Relaxed structures: K2MnHgCl6

Films of K2MnHgCl6 with (110) faces were cut to different thicknesses. Each has the bulk's composition, and bare surfaces. Indices refer to the conventional cell of the ordered crystal (P-1). The in-plane lattice was held at the bulk's, and all atoms relaxed.

K2MnHgCl6 (P-1), spin-polarized, not the ground state, relaxed in PBEsol:
{"group": "P-1", "cell": {"a": 6.967, "b": 7.064, "c": 7.111, "alpha": 118.85, "beta": 118.91, "gamma": 90.59}, "sites": [["Cl", "2i", 0.2002, 0.6795, 0.0014], ["Cl", "2i", 0.282, 0.2898, 0.5226], ["Cl", "2i", 0.2976, 0.1764, 0.9597], ["Hg", "1a", 0, 0, 0], ["K", "2i", 0.2563, 0.7352, 0.4985], ["Mn", "1e", 0.5, 0.5, 0]]}

The (110) surface of K2MnHgCl6 (P-1), 3.6 Å film, spin-polarized, not the ground state, relaxed in HSE06:
10
Lattice="10.4542 -0.1576 0 -0.143 7.1215 0 0 0 16.4019" pbc="T T F"
Cl -0.026 5.471 7.027
Cl 4.743 1.246 7.223
Cl 7.975 2.975 7.51
K 7.878 6.938 7.7
Mn 10.329 3.236 8.201
Hg 5.102 3.315 8.201
K 2.184 6.813 8.702
Cl 2.23 3.655 8.892
Cl 5.462 5.384 9.179
Cl 10.231 1.159 9.375

The (110) surface of K2MnHgCl6 (P-1), 3.6 Å film, spin-polarized, not the ground state, relaxed in PBEsol:
10
Lattice="9.9731 -0.0002 0 -0.0289 7.1114 0 0 0 16.4019" pbc="T T F"
Cl 0.085 5.439 7.103
Cl 4.552 1.289 7.226
Cl 7.632 3.151 7.4
K 7.568 0.003 7.637
Hg 4.919 3.388 8.201
Mn 9.905 3.388 8.201
K 2.269 6.773 8.765
Cl 2.206 3.625 9.002
Cl 5.286 5.487 9.175
Cl 9.752 1.337 9.299

The (110) surface of K2MnHgCl6 (P-1), 3.6 Å film, spin-polarized, not the ground state, relaxed in r2SCAN:
10
Lattice="10.0435 0.0096 0 -0.0221 7.2108 0 0 0 16.4019" pbc="T T F"
Cl 0.131 5.523 7.089
Cl 4.557 1.328 7.273
Cl 7.704 3.19 7.294
K 7.643 0.014 7.552
Hg 4.957 3.44 8.201
Mn 9.979 3.445 8.201
K 2.27 6.866 8.85
Cl 2.209 3.691 9.108
Cl 5.356 5.553 9.128
Cl 9.783 1.357 9.313

The (110) surface of K2MnHgCl6 (P-1), 7.2 Å film, spin-polarized, not the ground state, relaxed in HSE06:
20
Lattice="10.4542 -0.1576 0 -0.143 7.1215 0 0 0 19.9903" pbc="T T F"
Cl 5.49 0.453 5.904
Cl 8.895 2.049 6.697
Hg 5.925 2.382 7.069
Cl 2.355 2.113 7.84
Mn 0.181 2.904 8.125
Cl 6.08 4.425 8.142
K 3.332 6.353 8.218
Cl 0.486 5.218 8.524
K 8.344 6.682 8.534
Cl 5.787 0.822 9.737
Cl 9.662 2.002 10.253
K 6.963 3.264 11.456
Cl 4.366 4.885 11.467
K 1.521 3.749 11.772
Cl 9.227 5.52 11.848
Mn 4.815 0.078 11.866
Cl 2.64 0.868 12.151
Hg 9.525 0.442 12.922
Cl 6.555 0.775 13.293
Cl 9.96 2.371 14.086

The (110) surface of K2MnHgCl6 (P-1), 7.2 Å film, spin-polarized, not the ground state, relaxed in PBEsol:
20
Lattice="9.9731 -0.0002 0 -0.0289 7.1114 0 0 0 19.9903" pbc="T T F"
Cl 5.232 0.484 6.219
Cl 8.491 2.34 6.608
Hg 5.506 2.502 7.284
Cl 2.359 2.314 8.055
Mn 0.143 2.958 8.094
Cl 5.709 4.604 8.197
K 7.894 6.87 8.203
Cl 0.425 5.225 8.521
K 3.174 6.535 8.594
Cl 5.577 1.013 9.888
Cl 9.208 2.04 10.102
K 1.609 3.63 11.396
Cl 4.359 4.939 11.47
K 6.862 3.295 11.787
Cl 9.047 5.561 11.793
Mn 4.669 0.095 11.896
Cl 2.453 0.739 11.935
Hg 9.279 0.551 12.707
Cl 6.294 0.713 13.382
Cl 9.554 2.569 13.771

The (110) surface of K2MnHgCl6 (P-1), 7.2 Å film, spin-polarized, not the ground state, relaxed in r2SCAN:
20
Lattice="10.0435 0.0096 0 -0.0221 7.2108 0 0 0 19.9903" pbc="T T F"
Cl 5.413 0.438 6.216
Cl 8.672 2.258 6.53
Hg 5.699 2.454 7.313
Cl 2.485 2.24 8.015
Mn 0.257 2.947 8.028
Cl 5.941 4.526 8.332
K 8.061 6.922 8.303
Cl 0.557 5.25 8.465
K 3.348 6.505 8.51
Cl 5.644 0.952 9.922
Cl 9.249 2.158 10.069
K 1.479 3.807 11.48
Cl 4.27 5.062 11.526
K 6.809 3.399 11.687
Cl 8.929 5.795 11.658
Mn 4.592 0.154 11.962
Cl 2.364 0.86 11.975
Hg 9.194 0.656 12.677
Cl 6.221 0.852 13.46
Cl 9.48 2.672 13.774

The (110) surface of K2MnHgCl6 (P-1), 10.8 Å film, spin-polarized, not the ground state, relaxed in HSE06:
30
Lattice="10.4542 -0.1576 0 -0.143 7.1215 0 0 0 23.5787" pbc="T T F"
Cl 5.21 1.25 6.571
Cl 0.08 6.21 6.612
Cl 8.385 2.883 6.921
Hg 5.55 3.184 7.797
Mn 10.261 4.034 7.796
K 8.138 0.006 7.986
K 2.637 0.207 8.088
Cl 1.993 3.349 8.204
Cl 5.494 5.27 8.817
Cl 9.205 4.755 9.842
Cl 10.107 1.297 10.262
Cl 5.318 1.655 10.437
Cl 2.685 6.485 11.079
K 2.338 3.263 11.427
Hg 10.205 6.63 11.789
Mn 4.978 6.709 11.789
K 7.76 3.033 12.152
Cl 7.27 6.933 12.499
Cl 4.78 4.641 13.142
Cl -0.009 4.999 13.317
Cl 0.893 1.541 13.737
Cl 4.604 1.027 14.761
Cl 8.105 2.947 15.375
K 7.461 6.089 15.491
K 1.96 6.29 15.593
Mn 10.291 2.104 15.783
Hg 4.548 3.112 15.781
Cl 1.713 3.414 16.657
Cl 10.018 0.087 16.967
Cl 4.888 5.046 17.008

The (110) surface of K2MnHgCl6 (P-1), 10.8 Å film, spin-polarized, not the ground state, relaxed in PBEsol:
30
Lattice="9.9731 -0.0002 0 -0.0289 7.1114 0 0 0 23.5787" pbc="T T F"
Cl 4.948 1.436 6.742
Cl 0.118 6.169 6.691
Cl 8.025 3.063 7.131
Mn 9.878 4.215 7.896
K 7.669 0.167 8.116
Hg 5.266 3.317 8.09
K 2.431 0.32 8.221
Cl 2.075 3.452 8.275
Cl 5.302 5.411 9.158
Cl 8.958 4.903 9.955
Cl 9.714 1.452 10.158
Cl 5.025 1.738 10.488
Cl 2.611 6.511 11.152
K 2.203 3.343 11.448
Mn 4.851 6.776 11.789
Hg 9.837 6.776 11.789
K 7.528 3.098 12.131
Cl 7.091 7.042 12.427
Cl 4.706 4.703 13.09
Cl 0.017 4.989 13.421
Cl 0.773 1.538 13.624
Cl 4.428 1.03 14.42
Cl 7.656 2.989 15.304
K 7.299 6.121 15.357
Hg 4.465 3.124 15.489
K 2.062 6.274 15.463
Mn 9.826 2.226 15.683
Cl 1.706 3.378 16.448
Cl 4.783 5.005 16.836
Cl 9.613 0.273 16.888

The (110) surface of K2MnHgCl6 (P-1), 10.8 Å film, spin-polarized, not the ground state, relaxed in r2SCAN:
30
Lattice="10.0435 0.0096 0 -0.0221 7.2108 0 0 0 23.5787" pbc="T T F"
Cl 4.984 1.473 6.679
Cl 0.139 6.32 6.664
Cl 8.11 3.12 7.047
Mn 9.958 4.323 7.839
Hg 5.28 3.395 7.977
K 7.72 0.225 8.094
K 2.47 0.361 8.226
Cl 2.109 3.526 8.253
Cl 5.355 5.483 9.059
Cl 9.002 5 9.931
Cl 9.804 1.477 10.158
Cl 5.013 1.761 10.455
Cl 2.626 6.539 11.141
K 2.231 3.372 11.464
Mn 4.892 6.876 11.789
Hg 9.914 6.881 11.789
K 7.574 3.169 12.114
Cl 7.158 7.213 12.437
Cl 4.793 4.78 13.123
Cl 0.002 5.064 13.42
Cl 0.804 1.541 13.648
Cl 4.451 1.058 14.52
Cl 7.697 3.015 15.326
K 7.336 6.18 15.353
K 2.086 6.316 15.485
Hg 4.526 3.146 15.602
Mn 9.892 2.228 15.74
Cl 1.696 3.421 16.531
Cl 9.666 0.22 16.915
Cl 4.822 5.067 16.9

The (110) surface of K2MnHgCl6 (P-1), 14.4 Å film, spin-polarized, not the ground state, relaxed in HSE06:
40
Lattice="10.4542 -0.1576 0 -0.143 7.1215 0 0 0 27.1671" pbc="T T F"
Cl 5.973 1.126 5.393
Cl 0.961 6.024 6.329
Cl 9.288 2.6 6.387
Hg 6.422 3.024 6.619
Mn 0.596 3.97 7.393
K 3.647 7.043 7.382
Cl 6.339 5.075 7.68
K 9.052 -0.126 7.801
Cl 2.636 2.862 7.852
Cl 6.549 1.333 9.257
Cl 10.067 4.494 9.512
Cl 3.454 6.307 10.46
Cl 0.072 1.309 10.622
K 2.71 3.294 10.931
Mn 5.643 0.14 11.128
K 8.074 3.071 11.753
Hg 0.134 6.454 11.811
Cl 7.351 6.151 12.107
Cl 5.095 1.959 12.571
Cl 0.553 4.538 13.045
Cl 4.193 5.231 14.122
Cl 10.248 0.531 14.597
Cl 7.849 3.46 15.061
Hg 4.613 3.315 15.356
K 7.127 6.54 15.414
Mn 9.7 2.35 16.039
K 2.037 6.475 16.236
Cl 4.817 1.339 16.545
Cl 1.293 3.462 16.707
Cl 5.133 5.117 17.655
Cl 8.794 1.157 17.91
Cl 2.11 6.907 19.316
K 6.291 2.616 19.366
Cl 8.861 4.537 19.487
K 1.099 2.726 19.785
Mn 4.15 5.799 19.774
Hg 8.778 6.587 20.548
Cl 3.785 3.745 20.838
Cl 5.912 7.011 20.78
Cl 9.37 1.364 21.774

The (110) surface of K2MnHgCl6 (P-1), 14.4 Å film, spin-polarized, not the ground state, relaxed in PBEsol:
40
Lattice="9.9731 -0.0002 0 -0.0289 7.1114 0 0 0 27.1671" pbc="T T F"
Cl 5.788 1.158 5.787
Cl 0.994 5.91 6.479
Cl 8.946 2.707 6.685
Hg 6.106 3.058 7.062
Mn 0.709 3.923 7.599
K 3.538 7.052 7.632
K 8.511 7.045 7.91
Cl 2.758 2.926 8.037
Cl 6.045 5.106 8.133
Cl 6.179 1.409 9.52
Cl 9.752 4.577 9.679
Cl 0.152 1.267 10.5
Cl 3.308 6.333 10.659
K 2.698 3.284 11.129
Mn 5.371 0.103 11.294
Hg 0.252 6.425 11.77
K 7.885 3.023 11.957
Cl 7.204 6.094 12.073
Cl 4.97 1.773 12.881
Cl 0.596 4.602 13.194
Cl 4.081 5.227 13.973
Cl 9.708 0.945 14.286
Cl 7.445 3.735 15.094
K 6.765 6.806 15.21
Hg 4.425 3.405 15.397
Mn 9.308 2.615 15.873
K 1.978 6.546 16.039
Cl 1.368 3.497 16.508
Cl 4.554 1.451 16.668
Cl 4.897 5.252 17.488
Cl 8.499 1.309 17.647
Cl 8.605 4.724 19.034
Cl 1.918 6.903 19.131
K 6.139 2.785 19.257
K 1.138 2.778 19.535
Mn 3.968 5.907 19.568
Hg 8.543 6.772 20.105
Cl 5.732 0.011 20.483
Cl 3.682 3.92 20.688
Cl 8.891 1.559 21.38

The (110) surface of K2MnHgCl6 (P-1), 14.4 Å film, spin-polarized, not the ground state, relaxed in r2SCAN:
40
Lattice="10.0435 0.0096 0 -0.0221 7.2108 0 0 0 27.1671" pbc="T T F"
Cl 5.835 1.191 5.731
Cl 1.012 6.01 6.433
Cl 9.026 2.731 6.63
Hg 6.126 3.113 6.994
Mn 0.731 3.978 7.543
K 3.583 7.163 7.578
K 8.566 7.156 7.875
Cl 2.818 2.971 7.995
Cl 6.099 5.171 8.072
Cl 6.221 1.448 9.496
Cl 9.82 4.647 9.653
Cl 0.167 1.258 10.467
Cl 3.328 6.392 10.606
K 2.722 3.32 11.121
Mn 5.404 0.088 11.274
Hg 0.289 6.512 11.754
K 7.953 3.068 11.937
Cl 7.272 6.167 12.062
Cl 4.989 1.769 12.899
Cl 0.611 4.68 13.191
Cl 4.109 5.291 13.976
Cl 9.796 1.001 14.268
Cl 7.491 3.814 15.105
K 6.809 6.913 15.23
Hg 4.43 3.459 15.413
Mn 9.381 2.682 15.893
K 1.997 6.652 16.046
Cl 1.391 3.58 16.561
Cl 4.574 1.503 16.7
Cl 4.942 5.334 17.514
Cl 8.564 1.322 17.672
Cl 8.664 4.81 19.095
Cl 1.901 7 19.172
K 6.196 2.825 19.292
K 1.136 2.809 19.59
Mn 3.988 5.994 19.625
Hg 8.637 6.868 20.173
Cl 5.758 0.039 20.537
Cl 3.707 3.961 20.734
Cl 8.95 1.58 21.436
